Relaxed structures: Rh2NiAl3

In Rh2NiAl3, every Rh atom was replaced by Cu, Ru or Ag. Each began in the structure of Rh2NiAl3, and the atoms and the lattice relaxed within its symmetry.

Rh2NiAl3 (P4/mmm), relaxed in mBEEF (VASP):
{"group": "P4/mmm", "cell": {"a": 2.953, "c": 8.652}, "sites": [["Al", "1d", 0.5, 0.5, 0.5], ["Al", "2h", 0.5, 0.5, 0.1567], ["Ni", "1a", 0, 0, 0], ["Rh", "2g", 0, 0, 0.3279]]}

Cu2NiAl3 (P4/mmm), relaxed in optB88-vdW (VASP):
{"group": "P4/mmm", "cell": {"a": 2.925, "c": 9.013}, "sites": [["Al", "1d", 0.5, 0.5, 0.5], ["Al", "2h", 0.5, 0.5, 0.1552], ["Cu", "2g", 0, 0, 0.3293], ["Ni", "1a", 0, 0, 0]]}

Cu2NiAl3 (P4/mmm), relaxed in mBEEF (VASP):
{"group": "P4/mmm", "cell": {"a": 2.908, "c": 8.774}, "sites": [["Al", "1d", 0.5, 0.5, 0.5], ["Al", "2h", 0.5, 0.5, 0.1569], ["Cu", "2g", 0, 0, 0.3317], ["Ni", "1a", 0, 0, 0]]}

Cu2NiAl3 (P4/mmm), relaxed in HSE06 (our DFT code):
{"group": "P4/mmm", "cell": {"a": 2.949, "c": 8.742}, "sites": [["Al", "1d", 0.5, 0.5, 0.5], ["Al", "2h", 0.5, 0.5, 0.1549], ["Cu", "2g", 0, 0, 0.3294], ["Ni", "1a", 0, 0, 0]]}

Cu2NiAl3 (P4/mmm), relaxed in HSE12s (our DFT code):
{"group": "P4/mmm", "cell": {"a": 2.939, "c": 8.807}, "sites": [["Al", "1d", 0.5, 0.5, 0.5], ["Al", "2h", 0.5, 0.5, 0.1538], ["Cu", "2g", 0, 0, 0.3291], ["Ni", "1a", 0, 0, 0]]}

Ru2NiAl3 (P4/mmm), relaxed in optB88-vdW (VASP):
{"group": "P4/mmm", "cell": {"a": 2.998, "c": 8.742}, "sites": [["Al", "1d", 0.5, 0.5, 0.5], ["Al", "2h", 0.5, 0.5, 0.1641], ["Ni", "1a", 0, 0, 0], ["Ru", "2g", 0, 0, 0.3257]]}

Ru2NiAl3 (P4/mmm), relaxed in mBEEF (VASP):
{"group": "P4/mmm", "cell": {"a": 2.964, "c": 8.642}, "sites": [["Al", "1d", 0.5, 0.5, 0.5], ["Al", "2h", 0.5, 0.5, 0.165], ["Ni", "1a", 0, 0, 0], ["Ru", "2g", 0, 0, 0.326]]}

Ru2NiAl3 (P4/mmm), relaxed in HSE06 (our DFT code):
{"group": "P4/mmm", "cell": {"a": 2.981, "c": 8.627}, "sites": [["Al", "1d", 0.5, 0.5, 0.5], ["Al", "2h", 0.5, 0.5, 0.1689], ["Ni", "1a", 0, 0, 0], ["Ru", "2g", 0, 0, 0.3259]]}

Ru2NiAl3 (P4/mmm), relaxed in HSE12s (our DFT code):
{"group": "P4/mmm", "cell": {"a": 2.972, "c": 8.6}, "sites": [["Al", "1d", 0.5, 0.5, 0.5], ["Al", "2h", 0.5, 0.5, 0.1692], ["Ni", "1a", 0, 0, 0], ["Ru", "2g", 0, 0, 0.3258]]}

Ag2NiAl3 (P4/mmm), relaxed in r2SCAN (our DFT code):
{"group": "P4/mmm", "cell": {"a": 2.938, "c": 10.166}, "sites": [["Ag", "2g", 0, 0, 0.3181], ["Al", "1d", 0.5, 0.5, 0.5], ["Al", "2h", 0.5, 0.5, 0.1337], ["Ni", "1a", 0, 0, 0]]}

Ag2NiAl3 (P4/mmm), relaxed in PBEsol (our DFT code):
{"group": "P4/mmm", "cell": {"a": 2.937, "c": 10.066}, "sites": [["Ag", "2g", 0, 0, 0.3187], ["Al", "1d", 0.5, 0.5, 0.5], ["Al", "2h", 0.5, 0.5, 0.1354], ["Ni", "1a", 0, 0, 0]]}

Ag2NiAl3 (P4/mmm), relaxed in optB88-vdW (VASP):
{"group": "P4/mmm", "cell": {"a": 2.958, "c": 10.312}, "sites": [["Ag", "2g", 0, 0, 0.3175], ["Al", "1d", 0.5, 0.5, 0.5], ["Al", "2h", 0.5, 0.5, 0.1333], ["Ni", "1a", 0, 0, 0]]}

Ag2NiAl3 (P4/mmm), relaxed in mBEEF (VASP):
{"group": "P4/mmm", "cell": {"a": 2.953, "c": 9.891}, "sites": [["Ag", "2g", 0, 0, 0.3194], ["Al", "1d", 0.5, 0.5, 0.5], ["Al", "2h", 0.5, 0.5, 0.1363], ["Ni", "1a", 0, 0, 0]]}

Ag2NiAl3 (P4/mmm), relaxed in r2SCAN+rVV10 (our DFT code):
{"group": "P4/mmm", "cell": {"a": 2.931, "c": 10.12}, "sites": [["Ag", "2g", 0, 0, 0.3182], ["Al", "1d", 0.5, 0.5, 0.5], ["Al", "2h", 0.5, 0.5, 0.1342], ["Ni", "1a", 0, 0, 0]]}

Ag2NiAl3 (P4/mmm), relaxed in HSE06 (our DFT code):
{"group": "P4/mmm", "cell": {"a": 2.915, "c": 10.466}, "sites": [["Ag", "2g", 0, 0, 0.3174], ["Al", "1d", 0.5, 0.5, 0.5], ["Al", "2h", 0.5, 0.5, 0.1316], ["Ni", "1a", 0, 0, 0]]}

Ag2NiAl3 (P4/mmm), relaxed in HSE12s (our DFT code):
{"group": "P4/mmm", "cell": {"a": 2.901, "c": 10.619}, "sites": [["Ag", "2g", 0, 0, 0.3159], ["Al", "1d", 0.5, 0.5, 0.5], ["Al", "2h", 0.5, 0.5, 0.13], ["Ni", "1a", 0, 0, 0]]}

Ag2NiAl3 (P4/mmm), held on the lattice of Rh2NiAl3, relaxed in r2SCAN (our DFT code):
{"group": "P4/mmm", "cell": {"a": 2.963, "c": 8.709}, "sites": [["Ag", "2g", 0, 0, 0.3233], ["Al", "1d", 0.5, 0.5, 0.5], ["Al", "2h", 0.5, 0.5, 0.1438], ["Ni", "1a", 0, 0, 0]]}

Ag2NiAl3 (P4/mmm), held on the lattice of Rh2NiAl3, relaxed in PBEsol (our DFT code):
{"group": "P4/mmm", "cell": {"a": 2.952, "c": 8.738}, "sites": [["Ag", "2g", 0, 0, 0.3231], ["Al", "1d", 0.5, 0.5, 0.5], ["Al", "2h", 0.5, 0.5, 0.1437], ["Ni", "1a", 0, 0, 0]]}

Ag2NiAl3 (P4/mmm), held on the lattice of Rh2NiAl3, relaxed in optB88-vdW (VASP):
{"group": "P4/mmm", "cell": {"a": 2.977, "c": 8.826}, "sites": [["Ag", "2g", 0, 0, 0.3227], ["Al", "1d", 0.5, 0.5, 0.5], ["Al", "2h", 0.5, 0.5, 0.1429], ["Ni", "1a", 0, 0, 0]]}

Ag2NiAl3 (P4/mmm), held on the lattice of Rh2NiAl3, relaxed in mBEEF (VASP):
{"group": "P4/mmm", "cell": {"a": 2.953, "c": 8.652}, "sites": [["Ag", "2g", 0, 0, 0.3236], ["Al", "1d", 0.5, 0.5, 0.5], ["Al", "2h", 0.5, 0.5, 0.1445], ["Ni", "1a", 0, 0, 0]]}

Ag2NiAl3 (P4/mmm), held on the lattice of Rh2NiAl3, relaxed in r2SCAN+rVV10 (our DFT code):
{"group": "P4/mmm", "cell": {"a": 2.957, "c": 8.686}, "sites": [["Ag", "2g", 0, 0, 0.3234], ["Al", "1d", 0.5, 0.5, 0.5], ["Al", "2h", 0.5, 0.5, 0.1439], ["Ni", "1a", 0, 0, 0]]}

Ag2NiAl3 (P4/mmm), held on the lattice of Rh2NiAl3, relaxed in HSE06 (our DFT code):
{"group": "P4/mmm", "cell": {"a": 2.969, "c": 8.622}, "sites": [["Ag", "2g", 0, 0, 0.3234], ["Al", "1d", 0.5, 0.5, 0.5], ["Al", "2h", 0.5, 0.5, 0.1439], ["Ni", "1a", 0, 0, 0]]}

Ag2NiAl3 (P4/mmm), held on the lattice of Rh2NiAl3, relaxed in HSE12s (our DFT code):
{"group": "P4/mmm", "cell": {"a": 2.961, "c": 8.588}, "sites": [["Ag", "2g", 0, 0, 0.3234], ["Al", "1d", 0.5, 0.5, 0.5], ["Al", "2h", 0.5, 0.5, 0.1435], ["Ni", "1a", 0, 0, 0]]}
